Crystal record: Al3Ga3SbBi5 (Pmm2)

Al3Ga3SbBi5 was modelled from Ga6SbBi5 (Pmm2; itself made from GaBi by substitution) by replacing 50% of the Ga by Al in an ordered pattern.

How was it computed?
We optimised the atoms and lattice with plane-wave r2SCAN in VASP, keeping the symmetry. For comparison we relaxed it with PBEsol (VASP) and the machine-learned potential PET-OMAD-S.

Computing times, on virtual CPUs of a shared Intel Xeon server
Method | k-points | One run
r2SCAN (VASP) | 7×2×5 | not given
r2SCAN (GPAW) | 7×2×5 | 8.5 min on 8 CPUs
PBEsol (VASP) | 7×2×5 | not given
SCAN (GPAW) | 7×2×5 | 11 min on 8 CPUs
HSE06 (VASP) | 4×1×3 | not given
PET-OMAD-S | n/a | under 1 s on 1 CPU
One run is the wall time to compute the 12-atom cell from scratch, at fixed geometry with those k-points, plus any analysis of its bands, orbitals and charges, which differs between methods.

Where are the atoms?
The crystal is orthorhombic (Pmm2). Its primitive cell in extended XYZ format, in Å:
12
Lattice="4.478 0 0 0 0 -13.4501 0 6.3052 0" pbc="T T T"
Ga 0 1.563 -6.725
Ga 0 1.56 -11.271
Ga 0 1.56 -2.179
Al 2.239 4.794 0
Al 2.239 4.716 -4.468
Al 2.239 4.716 -8.982
Sb 0 0.003 0
Bi 0 0.004 -4.455
Bi 2.239 3.15 -6.725
Bi 0 0.004 -8.995
Bi 2.239 3.152 -11.241
Bi 2.239 3.152 -2.209

What does the calculation predict?
Property | Method and value
Formation energy (eV/atom) | r2SCAN gives −0.042, PBEsol gives 0.056, PET-OMAD-S gives 0.056
Volume per atom (Å³) | r2SCAN gives 31.65, PBEsol gives 31.38, PET-OMAD-S gives 31.35
Bulk modulus (GPa) | PET-OMAD-S gives 40

It has no band gap in r2SCAN.

What is known of its stability?
At 0 K, PET-OMAD-S finds no imaginary vibration in a supercell of 48 atoms. Its r2SCAN energy of mixing from Ga6SbBi5 and Al6SbBi5 in the Pmm2 structure is +5 meV/atom.